Relaxed structures: LiO

Shear strain was applied to LiO between [0001] and [11-20]. The strain is the decrease of the right angle between them, in hundredths of a radian. Only the atoms relaxed in the strained cells.

LiO (P-6m2), relaxed in LDA (SIESTA):
{"group": "P-6m2", "cell": {"a": 3.08, "c": 3.869}, "sites": [["Li", "1a", 0, 0, 0], ["Li", "1d", "1/3", "2/3", 0.5], ["O", "2i", "2/3", "1/3", 0.1964]]}

LiO (P-6m2), +1.5% shear strain between [0001] and [11-20], relaxed in HSE06 (VASP):
{"group": "C2", "cell": {"a": 3.1, "b": 5.37, "c": 3.941, "beta": 90.86}, "sites": [["Li", "2a", 0, 0.9999, 0], ["Li", "2b", 0, 0.3334, 0.5], ["O", "4c", 0.0023, 0.6666, 0.1906]]}

LiO (P-6m2), +1.5% shear strain between [0001] and [11-20], relaxed in PBEsol (VASP):
{"group": "C2", "cell": {"a": 3.108, "b": 5.383, "c": 3.921, "beta": 90.86}, "sites": [["Li", "2a", 0, 0, 0], ["Li", "2b", 0, 0.3335, 0.5], ["O", "4c", 0.003, 0.6666, 0.1945]]}

LiO (P-6m2), +1.5% shear strain between [0001] and [11-20], relaxed in r2SCAN (VASP):
{"group": "C2", "cell": {"a": 3.087, "b": 5.347, "c": 3.934, "beta": 90.86}, "sites": [["Li", "2a", 0, 0.9993, 0], ["Li", "2b", 0, 0.3343, 0.5], ["O", "4c", 0.0029, 0.6665, 0.195]]}

LiO (P-6m2), +1.5% shear strain between [0001] and [11-20], relaxed in LDA (SIESTA):
{"group": "C2", "cell": {"a": 3.08, "b": 5.335, "c": 3.869, "beta": 90.86}, "sites": [["Li", "2a", 0, 0.0002, 0], ["Li", "2b", 0, 0.333, 0.5], ["O", "4c", 0.0027, 0.6668, 0.1964]]}

LiO (P-6m2), +3% shear strain between [0001] and [11-20], relaxed in HSE06 (VASP):
{"group": "C2", "cell": {"a": 3.1, "b": 5.37, "c": 3.942, "beta": 91.72}, "sites": [["Li", "2a", 0, 0.9999, 0], ["Li", "2b", 0, 0.3338, 0.5], ["O", "4c", 0.0049, 0.6665, 0.1907]]}

LiO (P-6m2), +3% shear strain between [0001] and [11-20], relaxed in PBEsol (VASP):
{"group": "C2", "cell": {"a": 3.108, "b": 5.383, "c": 3.921, "beta": 91.72}, "sites": [["Li", "2a", 0, 0.9999, 0], ["Li", "2b", 0, 0.3338, 0.5], ["O", "4c", 0.0061, 0.6665, 0.1946]]}

LiO (P-6m2), +3% shear strain between [0001] and [11-20], relaxed in r2SCAN (VASP):
{"group": "C2", "cell": {"a": 3.088, "b": 5.347, "c": 3.934, "beta": 91.72}, "sites": [["Li", "2a", 0, 0.9993, 0], ["Li", "2b", 0, 0.3345, 0.5], ["O", "4c", 0.0055, 0.6664, 0.195]]}

LiO (P-6m2), +3% shear strain between [0001] and [11-20], relaxed in LDA (SIESTA):
{"group": "C2", "cell": {"a": 3.08, "b": 5.335, "c": 3.87, "beta": 91.72}, "sites": [["Li", "2a", 0, 0.9999, 0], ["Li", "2b", 0, 0.3337, 0.5], ["O", "4c", 0.0052, 0.6665, 0.1964]]}

LiO (P-6m2), +4.5% shear strain between [0001] and [11-20], relaxed in HSE06 (VASP):
{"group": "C2", "cell": {"a": 3.101, "b": 5.37, "c": 3.942, "beta": 92.58}, "sites": [["Li", "2a", 0, 0.9997, 0], ["Li", "2b", 0, 0.3344, 0.5], ["O", "4c", 0.0074, 0.6662, 0.1907]]}

LiO (P-6m2), +4.5% shear strain between [0001] and [11-20], relaxed in PBEsol (VASP):
{"group": "C2", "cell": {"a": 3.109, "b": 5.383, "c": 3.922, "beta": 92.58}, "sites": [["Li", "2a", 0, 0.9998, 0], ["Li", "2b", 0, 0.3344, 0.5], ["O", "4c", 0.009, 0.6662, 0.1947]]}

LiO (P-6m2), +4.5% shear strain between [0001] and [11-20], relaxed in r2SCAN (VASP):
{"group": "C2", "cell": {"a": 3.088, "b": 5.347, "c": 3.934, "beta": 92.58}, "sites": [["Li", "2a", 0, 0.9995, 0], ["Li", "2b", 0, 0.3344, 0.5], ["O", "4c", 0.0079, 0.6664, 0.1951]]}

LiO (P-6m2), +4.5% shear strain between [0001] and [11-20], relaxed in LDA (SIESTA):
{"group": "C2", "cell": {"a": 3.081, "b": 5.335, "c": 3.87, "beta": 92.58}, "sites": [["Li", "2a", 0, 0.9999, 0], ["Li", "2b", 0, 0.3341, 0.5], ["O", "4c", 0.0078, 0.6663, 0.1964]]}
